Relaxed structures: BeZnTe2

In BeZnTe2, a fraction x of the Te atoms was replaced by Se. Every composition used one cell of 8 atoms with 4 of these sites, and the atoms and the lattice relaxed.

BeZnTe2 (Pmc21), relaxed in PBEsol (VASP):
{"group": "Pmc2_1", "cell": {"a": 4.107, "b": 7.143, "c": 6.786}, "sites": [["Be", "2b", 0.5, 0.3382, 0.5034], ["Te", "2a", 0, 0.1807, 0.6141], ["Te", "2b", 0.5, 0.3489, 0.1431], ["Zn", "2a", 0, 0.1699, 0]]}

BeZnTe2 (Pmc21), relaxed in PBEsol+D3(BJ) (GPAW):
{"group": "Pmc2_1", "cell": {"a": 4.048, "b": 7.044, "c": 6.7}, "sites": [["Be", "2b", 0.5, 0.3377, 0.5034], ["Te", "2a", 0, 0.1803, 0.6142], ["Te", "2b", 0.5, 0.3489, 0.1434], ["Zn", "2a", 0, 0.1698, 0.9996]]}

BeZnTe2 (Pmc21), relaxed in mBEEF (VASP):
{"group": "Pmc2_1", "cell": {"a": 4.139, "b": 7.207, "c": 6.833}, "sites": [["Be", "2b", 0.5, 0.3365, 0.5026], ["Te", "2a", 0, 0.1791, 0.613], ["Te", "2b", 0.5, 0.3527, 0.1435], ["Zn", "2a", 0, 0.1747, 0.0015]]}

Be2Zn2Te3Se (Pm), relaxed in PBEsol (VASP):
{"group": "Pm", "cell": {"a": 6.67, "b": 4.02, "c": 7.013, "beta": 90.23}, "sites": [["Be", "1b", 0.0086, 0.5, 0.3383], ["Be", "1b", 0.5113, 0.5, 0.6773], ["Se", "1a", 0.6108, 0, 0.8173], ["Te", "1a", 0.1162, 0, 0.1755], ["Te", "1b", 0.1438, 0.5, 0.6564], ["Te", "1b", 0.6451, 0.5, 0.352], ["Zn", "1a", 0.5069, 0, 0.1552], ["Zn", "1a", 0.9785, 0, 0.8281]]}

BeZnTeSe (Pmc21), relaxed in PBEsol (VASP):
{"group": "Pmc2_1", "cell": {"a": 3.932, "b": 6.873, "c": 6.554}, "sites": [["Be", "2b", 0.5, 0.3217, 0.5162], ["Se", "2a", 0, 0.1775, 0.6129], ["Te", "2b", 0.5, 0.3475, 0.1458], ["Zn", "2a", 0, 0.1571, 0.9857]]}

BeZnTeSe (Pmc21), relaxed in PBEsol+D3(BJ) (GPAW):
{"group": "Pmc2_1", "cell": {"a": 3.883, "b": 6.786, "c": 6.478}, "sites": [["Be", "2b", 0.5, 0.3213, 0.5164], ["Se", "2a", 0, 0.1774, 0.6128], ["Te", "2b", 0.5, 0.3475, 0.1461], ["Zn", "2a", 0, 0.1571, 0.9852]]}

Be2Zn2TeSe3 (Pm), relaxed in PBEsol (VASP):
{"group": "Pm", "cell": {"a": 6.406, "b": 3.859, "c": 6.744, "beta": 90.42}, "sites": [["Be", "1b", 0.0253, 0.5, 0.3388], ["Be", "1b", 0.4944, 0.5, 0.6762], ["Se", "1a", 0.1135, 0, 0.1788], ["Se", "1a", 0.6103, 0, 0.8166], ["Se", "1b", 0.1442, 0.5, 0.6536], ["Te", "1b", 0.6479, 0.5, 0.3526], ["Zn", "1a", 0.4904, 0, 0.1545], ["Zn", "1a", 0.9951, 0, 0.8289]]}

BeZnSe2 (Pmc21), relaxed in PBEsol (VASP):
{"group": "Pmc2_1", "cell": {"a": 3.782, "b": 6.603, "c": 6.257}, "sites": [["Be", "2b", 0.5, 0.3393, 0.5036], ["Se", "2a", 0, 0.1829, 0.6111], ["Se", "2b", 0.5, 0.3527, 0.1461], ["Zn", "2a", 0, 0.1706, 0.9998]]}

BeZnSe2 (Pmc21), relaxed in r2SCAN (GPAW):
{"group": "Pmc2_1", "cell": {"a": 3.801, "b": 6.63, "c": 6.285}, "sites": [["Be", "2b", 0.5, 0.3392, 0.5034], ["Se", "2a", 0, 0.1818, 0.6122], ["Se", "2b", 0.5, 0.3516, 0.145], ["Zn", "2a", 0, 0.1708, 0]]}

BeZnSe2 (Pmc21), relaxed in mBEEF (VASP):
{"group": "Pmc2_1", "cell": {"a": 3.809, "b": 6.64, "c": 6.296}, "sites": [["Be", "2b", 0.5, 0.3434, 0.5017], ["Se", "2a", 0, 0.1886, 0.6113], ["Se", "2b", 0.5, 0.3506, 0.1454], ["Zn", "2a", 0, 0.164, 0.0023]]}
